Relaxed structures: InGaNAs

In InGaNAs, one N atom in 8 (next to 1 Ga and 3 In) was replaced by C or P. All runs used one cell of 32 atoms, in which the atoms and the lattice relaxed.

InGaNAs (Cm), relaxed in r2SCAN+rVV10:
{"group": "Cm", "cell": {"a": 13.786, "b": 3.715, "c": 6.521, "beta": 116.65}, "sites": [["As", "2a", 0.0421, 0, 0.3673], ["As", "2a", 0.3317, 0.5, 0.4987], ["Ga", "2a", 0.0214, 0, 0.7329], ["Ga", "2a", 0.4801, 0, 0.1034], ["In", "2a", 0.2447, 0, 0.6089], ["In", "2a", 0.2504, 0.5, 0.0594], ["N", "2a", 0.064, 0.5, 0.9026], ["N", "2a", 0.3156, 0, 0.9768]]}

C substituting for N (next to 1 Ga and 3 In) in InGaNAs (Cm), 1 in 8, relaxed in r2SCAN:
32
Lattice="0 7.358 0 3.2017 3.679 -5.7998 -11.045 -3.679 -5.6557" pbc="T T T"
N -7.67 1.846 -10.193
N -7.67 5.512 -10.193
Ga -8.527 0 -9.67
Ga -8.541 3.679 -9.684
In -5.704 1.822 -8.9
In -5.704 5.536 -8.9
C -5.458 0 -7.688
N -5.443 3.679 -7.675
As -2.369 1.824 -7.394
As -2.369 5.534 -7.394
As -9.547 0 -7.31
As -9.488 3.679 -7.311
Ga -3.735 3.679 -6.585
Ga -3.775 7.358 -6.556
In -0.033 5.506 -6.466
In -0.033 9.21 -6.466
In -7.188 0 -6.434
In -7.134 3.679 -6.352
As 0.266 3.679 -4.78
As 0.257 7.358 -4.801
As -6.877 -1.798 -4.707
As -6.877 1.798 -4.707
N -3.732 3.679 -4.454
N -3.713 0 -4.426
Ga -4.621 1.831 -3.956
Ga -4.621 5.527 -3.956
In -1.78 3.679 -3.199
In -1.777 7.358 -3.208
N -1.521 1.833 -1.962
N -1.521 5.525 -1.962
Ga 0.183 1.834 -0.827
Ga 0.183 5.524 -0.827

C substituting for N (next to 1 Ga and 3 In) in InGaNAs (Cm), 1 in 8, relaxed in PBEsol:
32
Lattice="0 7.3253 0 3.2347 3.6626 -5.7809 -11.022 -3.6626 -5.5617" pbc="T T T"
N -7.603 1.837 -10.082
N -7.603 5.488 -10.082
Ga -8.443 0 -9.577
Ga -8.468 3.663 -9.585
In -5.656 1.818 -8.809
In -5.656 5.508 -8.809
C -5.426 0 -7.608
N -5.421 3.663 -7.584
As -2.355 1.808 -7.364
As -2.355 5.518 -7.364
As -9.551 0 -7.242
As -9.463 3.663 -7.228
Ga -3.706 3.663 -6.522
Ga -3.753 7.325 -6.477
In -7.181 0 -6.393
In -0.016 5.472 -6.435
In -0.016 9.178 -6.435
In -7.11 3.663 -6.256
As 0.288 7.325 -4.764
As 0.297 3.663 -4.723
As -6.853 -1.762 -4.624
As -6.853 1.762 -4.624
N -3.673 0 -4.378
N -3.697 3.663 -4.41
Ga -4.572 1.824 -3.924
Ga -4.572 5.501 -3.924
In -1.765 3.663 -3.159
In -1.75 7.325 -3.176
N -1.521 1.822 -1.93
N -1.521 5.503 -1.93
Ga 0.179 1.82 -0.814
Ga 0.179 5.505 -0.814

P substituting for N (next to 1 Ga and 3 In) in InGaNAs (Cm), 1 in 8, relaxed in r2SCAN:
32
Lattice="0 7.5555 0 3.1672 3.7777 -5.7956 -11.1046 -3.7777 -5.7494" pbc="T T T"
N -7.793 1.927 -10.321
N -7.793 5.628 -10.321
Ga -8.603 0 -9.759
Ga -8.712 3.778 -9.801
In -5.842 2.042 -9.156
In -5.842 5.514 -9.156
P -5.479 0 -7.758
N -5.526 3.778 -7.813
As -9.647 0 -7.415
As -2.407 1.909 -7.383
As -9.59 3.778 -7.399
As -2.407 5.646 -7.383
Ga -3.811 3.778 -6.665
In -7.212 3.778 -6.466
In -0.052 5.608 -6.447
Ga -3.497 7.555 -6.363
In -0.052 9.503 -6.447
In -7.414 0 -6.285
As 0.179 7.555 -4.892
As -6.877 1.925 -4.803
As 0.255 3.778 -4.778
As -6.877 5.63 -4.803
N -3.778 3.778 -4.48
N -3.711 0 -4.362
Ga -4.648 1.912 -3.953
Ga -4.648 5.643 -3.953
In -1.812 3.778 -3.208
In -1.761 7.555 -3.182
N -1.533 1.885 -1.993
N -1.533 5.671 -1.993
Ga 0.16 1.893 -0.867
Ga 0.16 5.663 -0.867

P substituting for N (next to 1 Ga and 3 In) in InGaNAs (Cm), 1 in 8, relaxed in PBEsol:
32
Lattice="0 7.478 0 3.1897 3.739 -5.8007 -11.0904 -3.739 -5.7036" pbc="T T T"
N -7.747 1.904 -10.284
N -7.747 5.574 -10.284
Ga -8.656 3.739 -9.776
Ga -8.528 0 -9.737
In -5.81 2.018 -9.115
In -5.81 5.46 -9.115
N -5.51 3.739 -7.766
P -5.459 0 -7.691
As -9.642 0 -7.413
As -2.4 1.892 -7.404
As -9.582 3.739 -7.391
As -2.4 5.586 -7.404
Ga -3.805 3.739 -6.625
In -0.054 5.535 -6.455
In -0.054 9.421 -6.455
In -7.215 3.739 -6.45
In -7.428 0 -6.254
Ga -3.462 7.478 -6.33
As 0.196 7.478 -4.881
As -6.863 1.913 -4.748
As 0.278 3.739 -4.737
As -6.863 5.565 -4.748
N -3.751 3.739 -4.473
N -3.68 0 -4.336
Ga -4.601 1.886 -3.952
Ga -4.601 5.592 -3.952
In -1.809 3.739 -3.186
In -1.739 7.478 -3.163
N -1.537 1.865 -1.968
N -1.537 5.613 -1.968
Ga 0.156 1.873 -0.856
Ga 0.156 5.605 -0.856

P substituting for N (next to 1 Ga and 3 In) in InGaNAs (Cm), 1 in 8, relaxed in r2SCAN+rVV10:
32
Lattice="0 7.5167 0 3.1581 3.7584 -5.771 -11.0842 -3.7584 -5.7311" pbc="T T T"
N -7.781 1.915 -10.282
N -7.781 5.602 -10.282
Ga -8.694 3.758 -9.765
Ga -8.579 0 -9.725
In -5.834 2.031 -9.124
In -5.834 5.485 -9.124
N -5.519 3.758 -7.782
P -5.467 0 -7.724
As -9.636 0 -7.394
As -2.408 1.903 -7.355
As -9.574 3.758 -7.376
As -2.408 5.614 -7.355
Ga -3.815 3.758 -6.634
In -7.206 3.758 -6.443
In -0.059 5.575 -6.426
In -0.059 9.459 -6.426
In -7.41 0 -6.266
Ga -3.49 7.517 -6.337
As 0.181 7.517 -4.874
As -6.86 1.915 -4.78
As 0.258 3.758 -4.751
As -6.86 5.602 -4.78
N -3.771 3.758 -4.466
N -3.704 0 -4.341
Ga -4.633 1.899 -3.938
Ga -4.633 5.618 -3.938
In -1.814 3.758 -3.2
In -1.755 7.517 -3.173
N -1.531 1.875 -1.988
N -1.531 5.641 -1.988
Ga 0.154 1.882 -0.864
Ga 0.154 5.635 -0.864
